Triclinic Hg6ZnCdTe8 from first principles

Hg6ZnCdTe8 was built from Hg3ZnTe4 (I-42m) by rearranging the Zn and Hg atoms into a pattern of space group Pc, then replacing 50% of the Zn by Cd in an ordered pattern.

r2SCAN: meta-GGA DFT (VASP), gave the structure
HSE06: hybrid DFT (VASP), at the r2SCAN geometry
PBEsol: plane-wave DFT (VASP), relaxed for itself

Computing times, on virtual CPUs of a shared Intel Xeon server
Method | k-points | One run
r2SCAN (VASP) | 3×3×3 | 5 min on 12 CPUs
PBEsol (VASP) | 3×3×3 | 5.9 min on 2 CPUs
HSE06 (VASP) | 2×2×2 | 5.2 min on 16 CPUs
HSEsol (VASP) | 2×2×2 | 5.2 min on 16 CPUs
One run is the wall time to compute the 16-atom cell from scratch, at fixed geometry with those k-points, plus any analysis of its bands, orbitals and charges, which differs between methods.

Spin-orbit coupling is left out of the properties listed below, though the crystal holds Hg and Te.

The crystal is triclinic (P1). Its primitive cell in extended XYZ format, in Å:
16
Lattice="-3.262 3.2612 6.5183 3.2607 -3.2603 6.5172 6.5136 6.5124 -0.0002" pbc="T T T"
Cd 0.042 0.017 6.519
Hg 6.465 -0.026 6.514
Hg 3.283 -3.211 6.517
Hg 3.228 3.206 6.513
Hg 6.517 3.256 9.765
Hg 3.26 -0.002 9.77
Hg 3.256 6.519 9.774
Te 1.713 -1.543 4.82
Te 1.626 4.892 4.893
Te 1.707 1.552 1.737
Te 4.89 4.875 8.113
Te 4.885 8.139 4.901
Te 4.807 1.548 4.815
Te 1.548 1.699 8.248
Te 4.877 4.892 1.598
Zn 0.004 3.257 9.784

Property | Method and value
Band gap (eV) | r2SCAN gives 0.00, HSE06 gives 0.30, PBEsol gives 0.00
Formation energy (eV/atom) | r2SCAN gives −0.278, PBEsol gives −0.197
Volume per atom (Å³) | r2SCAN gives 34.61, PBEsol gives 33.67

It has no band gap in r2SCAN. BEEF-vdW in the program VASP disagrees on the volume per atom, giving 37.11 Å³.

At 0 K, the machine-learned potential PET-MAD-S 1.6+D3(BJ) finds no imaginary vibration in a supercell of 64 atoms.